Monoclinic CaP4 from first principles

CaP4 was modelled from MgP4 (P21/c) by replacing Mg by Ca.

How was it computed?
Structure relaxed by r2SCAN in our DFT code. Also run on that structure: the hybrid HSE06 (VASP).

Computing times, on virtual CPUs of a shared AMD EPYC server
Method | k-points | One run
r2SCAN (our DFT code) | 5×5×4 | 62 s on 1 CPU
r2SCAN+D4 (our DFT code) | 5×5×4 | 20 s on 1 CPU
HISS (our DFT code) | 3×3×2 | 43 s on 1 CPU
HSE06 (VASP) | 3×3×2 | not given
One run is the wall time to compute the 10-atom cell from scratch, at fixed geometry with those k-points, plus any analysis of its bands, orbitals and charges, which differs between methods.

The formation energy's elemental references include orthorhombic P. For the thermal conductivity, force constants were fitted to randomly displaced supercells, with k-meshes of their own, for the phonons' Boltzmann equation with three-phonon, four-phonon and isotope scattering. The crystal is perfect, ordered and at its 0 K volume, and conduction and scattering by electrons are left out. With r2SCAN or PBEsol, half of about 90 measured crystals came within a fifth and nine in ten within a factor of 2, not counting the softest and most anharmonic, for which no value is given. Heat that tunnels between modes is added, by Wigner's formula. A learned potential lacks long-range dipole forces, and is typically 10 to 25% from DFT.

What does the calculation predict?
Band gap (eV): r2SCAN gives 0.58, HSE06 gives 1.11
Formation energy (eV/atom): r2SCAN gives −0.598
Volume per atom (Å³): r2SCAN gives 23.18
Mean lattice thermal conductivity at 300 K (W/(m K)): r2SCAN gives 5.15

In r2SCAN the gap is indirect; the valence edge is mainly P p; the conduction edge is mainly P p and Ca d. PBEsol in our DFT code disagrees on the band gap, giving 0.25 eV. WC in the program Quantum ESPRESSO disagrees on the band gap, giving 0.29 eV. Local-orbital optB88-vdW in the program CP2K has no result, as it failed a test of convergence.

What is known of its stability?
At 0 K, r2SCAN finds no imaginary vibration at the zone centre.

Where are the atoms?
The crystal is monoclinic (P21/c). Its primitive cell in fractional coordinates:
a, b, c = 5.721, 5.239, 7.815 Å; α, β, γ = 90°, 98.23°, 90°
Ca 0 0.5 0.5
Ca 0 0 0
P 0.2875 0.7053 0.2595
P 0.7125 0.2947 0.7405
P 0.7125 0.2053 0.2405
P 0.2875 0.7947 0.7595
P 0.4044 0.096 0.6017
P 0.5956 0.904 0.3983
P 0.5956 0.596 0.8983
P 0.4044 0.404 0.1017